Relaxed structures: MgCdZn3Se5

In MgCdZn3Se5, every Mg atom was replaced by Be or Ca. Each began in the structure of MgCdZn3Se5, and the atoms and the lattice relaxed within its symmetry.

MgCdZn3Se5 (Imm2), relaxed in optPBE-vdW (VASP):
{"group": "Imm2", "cell": {"a": 4.161, "b": 4.161, "c": 29.681}, "sites": [["Cd", "2b", 0, 0.5, 0.5009], ["Mg", "2b", 0, 0.5, 0.2982], ["Se", "2a", 0, 0, 0.0574], ["Se", "2a", 0, 0, 0.2468], ["Se", "2a", 0, 0, 0.4443], ["Se", "2a", 0, 0, 0.6518], ["Se", "2a", 0, 0, 0.8496], ["Zn", "2b", 0, 0.5, 0.1045], ["Zn", "2b", 0, 0.5, 0.6992], ["Zn", "2b", 0, 0.5, 0.8972]]}

MgCdZn3Se5 (Imm2), relaxed in r2SCAN+rVV10 (our DFT code):
{"group": "Imm2", "cell": {"a": 4.077, "b": 4.077, "c": 29.18}, "sites": [["Cd", "2a", 0, 0, 0.5012], ["Mg", "2a", 0, 0, 0.2981], ["Se", "2b", 0, 0.5, 0.0577], ["Se", "2b", 0, 0.5, 0.2457], ["Se", "2b", 0, 0.5, 0.4446], ["Se", "2b", 0, 0.5, 0.6514], ["Se", "2b", 0, 0.5, 0.8506], ["Zn", "2a", 0, 0, 0.1044], ["Zn", "2a", 0, 0, 0.6985], ["Zn", "2a", 0, 0, 0.8979]]}

MgCdZn3Se5 (Imm2), relaxed in AM05 (SIESTA):
{"group": "Imm2", "cell": {"a": 4.1, "b": 4.1, "c": 28.939}, "sites": [["Cd", "2b", 0, 0.5, 0.5013], ["Mg", "2b", 0, 0.5, 0.2982], ["Se", "2a", 0, 0, 0.0576], ["Se", "2a", 0, 0, 0.2448], ["Se", "2a", 0, 0, 0.4451], ["Se", "2a", 0, 0, 0.6509], ["Se", "2a", 0, 0, 0.8516], ["Zn", "2b", 0, 0.5, 0.104], ["Zn", "2b", 0, 0.5, 0.698], ["Zn", "2b", 0, 0.5, 0.8985]]}

BeCdZn3Se5 (Imm2), relaxed in PBEsol (our DFT code):
{"group": "Imm2", "cell": {"a": 3.948, "b": 3.948, "c": 28.532}, "sites": [["Be", "2b", 0, 0.5, 0.2981], ["Cd", "2b", 0, 0.5, 0.4983], ["Se", "2a", 0, 0, 0.0577], ["Se", "2a", 0, 0, 0.2573], ["Se", "2a", 0, 0, 0.4388], ["Se", "2a", 0, 0, 0.6572], ["Se", "2a", 0, 0, 0.839], ["Zn", "2b", 0, 0.5, 0.1072], ["Zn", "2b", 0, 0.5, 0.7071], ["Zn", "2b", 0, 0.5, 0.8893]]}

BeCdZn3Se5 (Imm2), relaxed in optPBE-vdW (VASP):
{"group": "Imm2", "cell": {"a": 4.026, "b": 4.027, "c": 29.211}, "sites": [["Be", "2b", 0, 0.5, 0.2981], ["Cd", "2b", 0, 0.5, 0.4982], ["Se", "2a", 0, 0, 0.0577], ["Se", "2a", 0, 0, 0.2578], ["Se", "2a", 0, 0, 0.4386], ["Se", "2a", 0, 0, 0.6574], ["Se", "2a", 0, 0, 0.8385], ["Zn", "2b", 0, 0.5, 0.1073], ["Zn", "2b", 0, 0.5, 0.7073], ["Zn", "2b", 0, 0.5, 0.889]]}

CaCdZn3Se5 (Imm2), unstable to distortion according to a learned potential, relaxed in PBEsol (our DFT code):
{"group": "Imm2", "cell": {"a": 4.119, "b": 4.119, "c": 30.12}, "sites": [["Ca", "2b", 0, 0.5, 0.2983], ["Cd", "2b", 0, 0.5, 0.5035], ["Se", "2a", 0, 0, 0.0571], ["Se", "2a", 0, 0, 0.2363], ["Se", "2a", 0, 0, 0.4499], ["Se", "2a", 0, 0, 0.6464], ["Se", "2a", 0, 0, 0.8603], ["Zn", "2b", 0, 0.5, 0.1016], ["Zn", "2b", 0, 0.5, 0.6913], ["Zn", "2b", 0, 0.5, 0.9053]]}

CaCdZn3Se5 (Imm2), unstable to distortion according to a learned potential, relaxed in optPBE-vdW (VASP):
{"group": "Imm2", "cell": {"a": 4.216, "b": 4.216, "c": 30.675}, "sites": [["Ca", "2a", 0, 0, 0.2983], ["Cd", "2a", 0, 0, 0.5032], ["Se", "2b", 0, 0.5, 0.0571], ["Se", "2b", 0, 0.5, 0.2375], ["Se", "2b", 0, 0.5, 0.4494], ["Se", "2b", 0, 0.5, 0.6469], ["Se", "2b", 0, 0.5, 0.8591], ["Zn", "2a", 0, 0, 0.1019], ["Zn", "2a", 0, 0, 0.6921], ["Zn", "2a", 0, 0, 0.9046]]}

CaCdZn3Se5 (Imm2), unstable to distortion according to a learned potential, relaxed in r2SCAN+rVV10 (our DFT code):
{"group": "Imm2", "cell": {"a": 4.128, "b": 4.128, "c": 30.209}, "sites": [["Ca", "2b", 0, 0.5, 0.2982], ["Cd", "2b", 0, 0.5, 0.5036], ["Se", "2a", 0, 0, 0.0574], ["Se", "2a", 0, 0, 0.2362], ["Se", "2a", 0, 0, 0.4498], ["Se", "2a", 0, 0, 0.6464], ["Se", "2a", 0, 0, 0.8602], ["Zn", "2b", 0, 0.5, 0.1018], ["Zn", "2b", 0, 0.5, 0.6911], ["Zn", "2b", 0, 0.5, 0.9054]]}

CaCdZn3Se5 (Imm2), unstable to distortion according to a learned potential, relaxed in AM05 (SIESTA):
{"group": "Imm2", "cell": {"a": 4.151, "b": 4.151, "c": 29.746}, "sites": [["Ca", "2a", 0, 0, 0.7018], ["Cd", "2a", 0, 0, 0.4964], ["Se", "2b", 0, 0.5, 0.0502], ["Se", "2b", 0, 0.5, 0.2637], ["Se", "2b", 0, 0.5, 0.4426], ["Se", "2b", 0, 0.5, 0.6398], ["Se", "2b", 0, 0.5, 0.8536], ["Zn", "2a", 0, 0, 0.0946], ["Zn", "2a", 0, 0, 0.3088], ["Zn", "2a", 0, 0, 0.8984]]}
